Relaxed structures: LiC

One point defect at a time was put into strained LiC: Li vacancy; H interstitial. The perfect cell has 32 atoms. Its lattice was held, and the atoms relaxed.

LiC (Immm), under -1.2% of biaxial strain in the (001) plane, relaxed in PBEsol (VASP):
{"group": "Immm", "cell": {"a": 3.53, "b": 4.75, "c": 5.33}, "sites": [["C", "4g", 0, 0.1323, 0], ["Li", "4j", 0, 0.5, 0.2388]]}

A neutral Li vacancy in LiC (Immm), under -1.2% of biaxial strain in the (001) plane, 32-atom cell, spin-polarized, relaxed in PBEsol (VASP):
{"group": "Fmm2", "cell": {"a": 9.5, "b": 14.121, "c": 10.66}, "sites": [["C", "8d", 0.1707, 0, 0.2466], ["C", "8d", 0.2002, 0, 0.7731], ["C", "16e", 0.0661, 0.131, 0.4983], ["C", "16e", 0.0663, 0.1238, 0.9965], ["C", "16e", 0.1838, 0.2498, 0.7468], ["Li", "4a", 0, 0, 0.1215], ["Li", "4a", 0, 0, 0.3919], ["Li", "4a", 0, 0, 0.8562], ["Li", "8c", 0, 0.2484, 0.1276], ["Li", "8c", 0, 0.2486, 0.8658], ["Li", "16e", 0.2453, 0.1211, 0.6206], ["Li", "16e", 0.247, 0.1297, 0.3812]]}

A neutral H interstitial in LiC (Immm), under -1.2% of biaxial strain in the (001) plane, 32-atom cell, spin-polarized, relaxed in PBEsol (VASP):
33
Lattice="4.75 0 -5.33 4.75 0 5.33 -4.75 -7.0604 0" pbc="T T T"
Li 2.374 -3.55 -4.04
Li 4.659 -1.696 -3.994
Li -0.013 -5.305 -3.933
C 1.719 -5.331 -2.66
C 2.977 -5.333 -2.66
C 1.725 -1.772 -2.66
C 2.983 -1.762 -2.66
Li -0.013 -5.305 -1.387
Li -2.418 -7.044 -1.261
Li 2.374 -3.55 -1.28
Li 4.659 -1.696 -1.325
Li 7.066 -0.065 -1.307
C -4.173 -7.059 -0.014
C 0.577 -7.059 0.025
C -0.605 -3.538 0.04
C 0.652 -3.529 0.02
C 4.145 -3.538 -0.03
C 5.402 -3.529 -0.01
C 4.069 -0.006 0.029
C 8.819 -0.006 -0.019
Li 2.333 -7.044 1.271
Li 2.436 -3.6 1.252
Li 2.316 -0.065 1.318
Li -0.028 -5.315 1.408
Li 4.714 -1.782 1.422
C 1.725 -5.294 2.67
C 2.987 -5.291 2.67
H 1.041 -2.866 2.67
C 1.667 -1.899 2.67
C 2.968 -1.855 2.67
Li -0.028 -5.315 3.932
Li 4.714 -1.782 3.919
Li 2.436 -3.6 4.088
